Relaxed structures: Ti3Pb

The amount of Mg in strained Ti3Pb was varied, by putting it in place of one Pb atom in cells of 24 and 16 atoms. In each cell the atoms and the lattice normal to the strained plane relaxed.

Ti3Pb (P63/mmc), under +1.2% of biaxial strain in the (0001) plane, relaxed in PBEsol (Quantum ESPRESSO):
{"group": "P6_3/mmc", "cell": {"a": 5.974, "c": 4.704}, "sites": [["Pb", "2d", "1/3", "2/3", 0.75], ["Ti", "6h", 0.1603, 0.3207, 0.25]]}

Ti3Pb (P63/mmc), under +1.2% of biaxial strain in the (0001) plane, relaxed in r2SCAN+rVV10 (VASP):
{"group": "P6_3/mmc", "cell": {"a": 5.974, "c": 4.771}, "sites": [["Pb", "2d", "1/3", "2/3", 0.75], ["Ti", "6h", 0.1614, 0.3229, 0.25]]}

Ti3Pb (P63/mmc), under +1.2% of biaxial strain in the (0001) plane, relaxed in LDA (CP2K):
{"group": "P6_3/mmc", "cell": {"a": 5.974, "c": 4.604}, "sites": [["Pb", "2d", "1/3", "2/3", 0.75], ["Ti", "6h", 0.1597, 0.3193, 0.25]]}

Mg substituting for Pb in Ti3Pb (P63/mmc), under +1.2% of biaxial strain in the (0001) plane, 16.7% Mg, relaxed in PBEsol (Quantum ESPRESSO):
{"group": "R32", "cell": {"a": 10.347, "c": 14.085}, "sites": [["Mg", "3b", 0, 0, 0.5], ["Pb", "6c", 0, 0, 0.1655], ["Pb", "9d", 0, 0.3327, 0], ["Ti", "9d", 0, 0.8236, 0], ["Ti", "9e", 0, 0.5087, 0.5], ["Ti", "18f", 0.0007, 0.8298, 0.6648], ["Ti", "18f", 0.0025, 0.5056, 0.1661]]}

Mg substituting for Pb in Ti3Pb (P63/mmc), under +1.2% of biaxial strain in the (0001) plane, 16.7% Mg, relaxed in r2SCAN+rVV10 (VASP):
{"group": "R32", "cell": {"a": 10.347, "c": 14.272}, "sites": [["Mg", "3b", 0, 0, 0.5], ["Pb", "6c", 0, 0, 0.1658], ["Pb", "9d", 0, 0.3327, 0], ["Ti", "9d", 0, 0.8252, 0], ["Ti", "9e", 0, 0.5075, 0.5], ["Ti", "18f", 0.0008, 0.8315, 0.6643], ["Ti", "18f", 0.0032, 0.5046, 0.166]]}

Mg substituting for Pb in Ti3Pb (P63/mmc), under +1.2% of biaxial strain in the (0001) plane, 16.7% Mg, relaxed in LDA (CP2K):
{"group": "R32", "cell": {"a": 10.347, "c": 13.795}, "sites": [["Mg", "3b", 0, 0, 0.5], ["Pb", "6c", 0, 0, 0.1654], ["Pb", "9d", 0, 0.3333, 0], ["Ti", "9d", 0, 0.8227, 0], ["Ti", "9e", 0, 0.5094, 0.5], ["Ti", "18f", 0.0012, 0.8287, 0.6653], ["Ti", "18f", 0.0018, 0.506, 0.1661]]}

Mg substituting for Pb in Ti3Pb (P63/mmc), under +1.2% of biaxial strain in the (0001) plane, 25% Mg, relaxed in PBEsol (Quantum ESPRESSO):
{"group": "P-6m2", "cell": {"a": 5.974, "c": 9.386}, "sites": [["Mg", "1a", 0, 0, 0], ["Pb", "1b", 0, 0, 0.5], ["Pb", "2h", "1/3", "2/3", 0.2492], ["Ti", "3j", 0.505, 0.0101, 0], ["Ti", "3k", 0.5053, 0.0107, 0.5], ["Ti", "6n", 0.344, 0.172, 0.2476]]}

Mg substituting for Pb in Ti3Pb (P63/mmc), under +1.2% of biaxial strain in the (0001) plane, 25% Mg, relaxed in r2SCAN+rVV10 (VASP):
{"group": "P-6m2", "cell": {"a": 5.974, "c": 9.503}, "sites": [["Mg", "1a", 0, 0, 0], ["Pb", "1b", 0, 0, 0.5], ["Pb", "2h", "1/3", "2/3", 0.2493], ["Ti", "3j", 0.5037, 0.0074, 0], ["Ti", "3k", 0.5041, 0.0081, 0.5], ["Ti", "6n", 0.3407, 0.1704, 0.2468]]}

Mg substituting for Pb in Ti3Pb (P63/mmc), under +1.2% of biaxial strain in the (0001) plane, 25% Mg, relaxed in LDA (CP2K):
{"group": "P-6m2", "cell": {"a": 5.974, "c": 9.204}, "sites": [["Mg", "1a", 0, 0, 0], ["Pb", "1b", 0, 0, 0.5], ["Pb", "2h", "1/3", "2/3", 0.2485], ["Ti", "3j", 0.506, 0.012, 0], ["Ti", "3k", 0.5058, 0.0117, 0.5], ["Ti", "6n", 0.3466, 0.1733, 0.2486]]}
